RbMnSe2O6 (P63mc)

The starting structure is that of RbScSe2O6 (P63mc), with Sc replaced by Mn.

VASP relaxed the atoms and the lattice in PBE+U, with PBE PAW potentials (O, Mn_pv, Se, Rb_sv), a 520 eV cutoff, Gaussian smearing of 0.05 eV, U = 3.9 eV on Mn d and 5×5×2 k-points along the computed cell's own vectors. r2SCAN was run once at that geometry, with no U, from the same starting spins. The spins are collinear and spin–orbit coupling is left out, so no moment has an orbital part. An atom's moment is the part within a sphere round it, so the atoms' moments needn't add up to the cell's. In a test, such moments on V to Ni lay typically 0.2 to 0.4 μB from measured ordered moments. In a test, a search of spin orders like the one below ended with antiparallel spins for three in four known antiferromagnets, and with parallel ones for seven in eight ferromagnets.

Computing times, on virtual CPUs of a shared Intel Xeon server
Method | k-points | Work | Runs | Total CPU time
PBE+U (VASP) | 5×5×2 | 1 cell of 20 atoms, relaxed | 5 | 66 min
r2SCAN (VASP) | 5×5×2 | 1 cell of 20 atoms, fixed geometry | 1 | 26 min
A total includes any relaxation, mostly from another method's geometry, and further runs for band edges, spin states, other properties or references, whose cells and meshes can differ.

A machine-learned potential finds that the relaxed structure, once disturbed, distorts and gains about 16 meV per atom or more. In a metal, r2SCAN tends to overstate moments. The PBE+U formation energy is against the pure elements, each relaxed by the same method but with no U on Mn. It includes the fitted corrections of Wang et al. (2021) that the Materials Project uses: −0.687 eV for each O and −1.668 eV for each Mn. In a test on known compounds, such values lay typically 0.05 eV per atom from measured enthalpies, and over 0.18 in one case of ten. It doesn't show whether the crystal is stable against other compounds.

The crystal is hexagonal, P63mc (No. 186), with a = 5.616 Å, c = 12.710 Å. These and the sites are of the conventional cell, and the computed one has 20 atoms.

Element | Site | Position | Spin moment in PBE+U (μB) | Spin moment in r2SCAN (μB)
O | 6c | 0.0045, 0.5023, 0.2958 | −0.05 | −0.02
O | 6c | 0.3158, 0.1579, 0.4901 | −0.04 | −0.01
Mn | 2b | 2/3, 1/3, 0.3974 | 4.18 | 3.95
Se | 2b | 1/3, 2/3, 0.2467 | −0.01 | 0.01
Se | 2a | 0, 0, 0.4251 | 0.03 | 0.03
Rb | 2b | 2/3, 1/3, 0.0900 | 0.00 | 0.00

Property | Method and value
Net spin moment of the 20-atom cell | PBE+U gives 8.00 μB, r2SCAN gives 8.00 μB
Formation energy | PBE+U gives −1.621 eV/atom
Volume | PBE+U gives 17.36 Å³ per atom

In PBE+U the state given has parallel spins, and no gap or one of under 0.1 eV. Its spins started with sizes of 5 μB on Mn. The crystal was first relaxed from a start with parallel spins, and one other pattern of signs was then tried at that geometry. The first state is the one given. The other had antiparallel spins that cancel, and lay 1 meV per atom of Mn above it. So small a difference leaves the true order open. The relaxation kept the symmetry of the atoms and their starting spins. Any distortions of under 0.02 Å were then averaged out.